Hexagonal AlWRuC from first principles

AlWRuC was built from HfWRuC (P-6m2; itself made from Nb2AlC by substitution) by replacing Hf by Al.

Method
We optimised the atoms and lattice with plane-wave r2SCAN, keeping the symmetry. For comparison we relaxed it with PBEsol and the machine-learned potential PET-MAD-S 1.6.

Computing times, on virtual CPUs of a shared Intel Xeon (Granite Rapids) server
Method | k-points | One run
r2SCAN | 15×15×3 | 89 s on 1 CPU
PBEsol | 15×15×3 | 59 s on 1 CPU
PET-MAD-S 1.6 | n/a | under 1 s on 1 CPU
One run is the wall time to compute the 8-atom cell from scratch, at fixed geometry with those k-points, plus any analysis of its bands, orbitals and charges, which differs between methods.

The density of states is a broadened average over interpolated bands, and can be 20% or more from the value at the Fermi level itself. The formation energy's elemental references include diamond-cubic C.

Structure
The crystal is hexagonal (P-6m2). Its primitive cell in extended XYZ format, in Å:
8
Lattice="2.9187 0 0 -1.4593 2.5277 0 0 0 13.2452" pbc="T T T"
C 0 0 9.783
C 0 0 3.462
Ru 0 1.685 6.623
Ru 1.459 0.843 0
Al 1.459 0.843 4.67
Al 1.459 0.843 8.575
W 0 1.685 11.067
W 0 1.685 2.178

Stability
At 0 K, PET-MAD-S 1.6 finds no imaginary vibration in a supercell of 32 atoms. In r2SCAN it is unstable against its elements.

Properties
Property | Method and value
Formation energy (eV/atom) | r2SCAN gives 0.021, PBEsol gives 0.037, PET-MAD-S 1.6 gives 0.022
Volume per atom (Å³) | r2SCAN gives 12.21, PBEsol gives 12.11, PET-MAD-S 1.6 gives 12.21
Bulk modulus (GPa) | PBEsol gives 260, PET-MAD-S 1.6 gives 243
Density of states at E_F (states/eV per atom) | r2SCAN gives 0.46, PBEsol gives 0.50
Shear modulus (GPa) | PBEsol gives 103, PET-MAD-S 1.6 gives 104
Debye temperature from elasticity (K) | PBEsol gives 442, PET-MAD-S 1.6 gives 445
Highest phonon at Γ (cm⁻¹) | PBEsol gives 670, PET-MAD-S 1.6 gives 654

It has no band gap in r2SCAN, and the states at the Fermi level are mainly Ru d and W d.